Computed properties of Mn2Pd8Ga (C2/m)

Mn2Pd8Ga was derived from Fe2Pd8Ga (C2/m) by replacing Fe by Mn.

How was it computed?
Structure relaxed by PBEsol in the program VASP. Also run on that structure: r2SCAN (GPAW). Relaxed separately: the machine-learned potential PET-OMat-S.

Computing times, on virtual CPUs of a shared Intel Xeon server
Method | k-points | One run
PBEsol (VASP) | 8×8×5 | not given
r2SCAN (GPAW) | 8×8×5 | 53 min on 8 CPUs
PET-OMat-S | n/a | under 1 s on 1 CPU
One run is the wall time to compute the 11-atom cell from scratch, at fixed geometry with those k-points, plus any analysis of its bands, orbitals and charges, which differs between methods.

The formation energy's elemental references include antiferromagnetic fcc Mn. The density of states is a broadened average over interpolated bands, and can be 20% or more from the value at the Fermi level itself. Bulk Mn2Pd8Ga was computed with parallel spins. At its relaxed geometry under PBEsol, one antiparallel start ends about 115 meV per magnetic atom lower, so the moment, gap and stability given are not the ground state's.

What does the calculation predict?
Formation energy (eV/atom): PBEsol gives −0.270, PET-OMat-S gives −0.317
Spin moment per atom (μB): PBEsol gives 0.83, r2SCAN gives 0.86
Volume per atom (Å³): PBEsol gives 14.39, PET-OMat-S gives 15.16
Bulk modulus (GPa): PET-OMat-S gives 140
Density of states within 0.4 eV of E_F (states/eV per atom): PBEsol gives 0.72, r2SCAN gives 0.52

It has no band gap in PBEsol, and the states at the Fermi level are mainly Pd d.

What is known of its stability?
At 0 K, PET-OMat-S finds no imaginary vibration in a supercell of 22 atoms.

Where are the atoms?
The crystal is monoclinic (C2/m). Its primitive cell in extended XYZ format, in Å:
11
Lattice="6.876 -1.9806 -0.0073 6.876 1.9806 -0.0073 -1.5345 0 5.8116" pbc="T T T"
Mn 3.286 0 2.029
Mn 8.931 0 3.768
Ga 0 0 0
Pd 0.614 0 2.656
Pd 11.603 0 3.141
Pd 1.024 0 5.322
Pd 11.194 0 0.475
Pd 3.629 0 4.644
Pd 8.588 0 1.153
Pd 5.903 0 1.529
Pd 6.314 0 4.268